Relaxed structures: Zn2SnO4

In Zn2SnO4, a fraction x of the Zn atoms was replaced by Mg. Every composition used one cell of 14 atoms with 4 of these sites, and the atoms and the lattice relaxed.

Zn2SnO4 (Fd-3m), relaxed in PW91 (VASP):
{"group": "Fd-3m", "origin": 2, "cell": {"a": 8.761}, "sites": [["O", "32e", 0.007, 0.007, 0.743], ["Sn", "8a", 0.125, 0.125, 0.125], ["Zn", "16d", 0, 0, 0.5]]}

Zn2SnO4 (Fd-3m), relaxed in r2SCAN+D3(BJ)-ATM (our DFT code):
{"group": "Fd-3m", "origin": 2, "cell": {"a": 8.621}, "sites": [["O", "32e", 0.007, 0.007, 0.743], ["Sn", "8a", 0.125, 0.125, 0.125], ["Zn", "16d", 0, 0, 0.5]]}

MgZn3Sn2O8 (R-3m), relaxed in PBE (our DFT code):
{"group": "R-3m", "cell": {"a": 6.175, "c": 15.144}, "sites": [["Mg", "3a", 0, 0, 0], ["O", "6c", 0, 0, 0.2427], ["O", "18h", 0.0197, 0.5099, 0.7511], ["Sn", "6c", 0, 0, 0.375], ["Zn", "9d", 0, 0.5, 0.5]]}

MgZn3Sn2O8 (R-3m), relaxed in r2SCAN+D3(BJ)-ATM (our DFT code):
{"group": "R-3m", "cell": {"a": 6.083, "c": 14.917}, "sites": [["Mg", "3a", 0, 0, 0], ["O", "6c", 0, 0, 0.2428], ["O", "18h", 0.0199, 0.5099, 0.7513], ["Sn", "6c", 0, 0, 0.3751], ["Zn", "9d", 0, 0.5, 0.5]]}

MgZnSnO4 (Imma), relaxed in PBE (our DFT code):
{"group": "Imma", "cell": {"a": 6.149, "b": 6.176, "c": 8.719}, "sites": [["Mg", "4a", 0, 0, 0], ["O", "8h", 0, 0.0127, 0.7588], ["O", "8i", 0.2335, 0.25, 0.9949], ["Sn", "4e", 0, 0.25, 0.3752], ["Zn", "4d", 0.25, 0.25, 0.75]]}

MgZnSnO4 (Imma), relaxed in PW91 (VASP):
{"group": "Imma", "cell": {"a": 6.147, "b": 6.175, "c": 8.712}, "sites": [["Mg", "4a", 0, 0, 0], ["O", "8h", 0, 0.0129, 0.7592], ["O", "8i", 0.2327, 0.25, 0.995], ["Sn", "4e", 0, 0.25, 0.375], ["Zn", "4d", 0.25, 0.25, 0.75]]}

MgZnSnO4 (Imma), relaxed in r2SCAN+D3(BJ)-ATM (our DFT code):
{"group": "Imma", "cell": {"a": 6.063, "b": 6.087, "c": 8.583}, "sites": [["Mg", "4a", 0, 0, 0], ["O", "8h", 0, 0.0131, 0.2416], ["O", "8i", 0.2335, 0.25, 0.0055], ["Sn", "4e", 0, 0.25, 0.6248], ["Zn", "4c", 0.25, 0.25, 0.25]]}

Mg3ZnSn2O8 (R-3m), relaxed in PBE (our DFT code):
{"group": "R-3m", "cell": {"a": 6.159, "c": 15.005}, "sites": [["Mg", "9d", 0, 0.5, 0.5], ["O", "6c", 0, 0, 0.2422], ["O", "18h", 0.0182, 0.5091, 0.7537], ["Sn", "6c", 0, 0, 0.3749], ["Zn", "3a", 0, 0, 0]]}

Mg3ZnSn2O8 (R-3m), relaxed in r2SCAN+D3(BJ)-ATM (our DFT code):
{"group": "R-3m", "cell": {"a": 6.07, "c": 14.798}, "sites": [["Mg", "9d", 0, 0.5, 0.5], ["O", "6c", 0, 0, 0.2422], ["O", "18h", 0.0185, 0.5092, 0.7535], ["Sn", "6c", 0, 0, 0.3749], ["Zn", "3a", 0, 0, 0]]}

Mg2SnO4 (Fd-3m), relaxed in PW91 (VASP):
{"group": "Fd-3m", "origin": 2, "cell": {"a": 8.659}, "sites": [["Mg", "16d", 0, 0, 0.5], ["O", "32e", 0.008, 0.008, 0.742], ["Sn", "8a", 0.125, 0.125, 0.125]]}

Mg2SnO4 (Fd-3m), relaxed in r2SCAN+D3(BJ)-ATM (our DFT code):
{"group": "Fd-3m", "origin": 2, "cell": {"a": 8.552}, "sites": [["Mg", "16d", 0, 0, 0.5], ["O", "32e", 0.0077, 0.0077, 0.7423], ["Sn", "8a", 0.125, 0.125, 0.125]]}
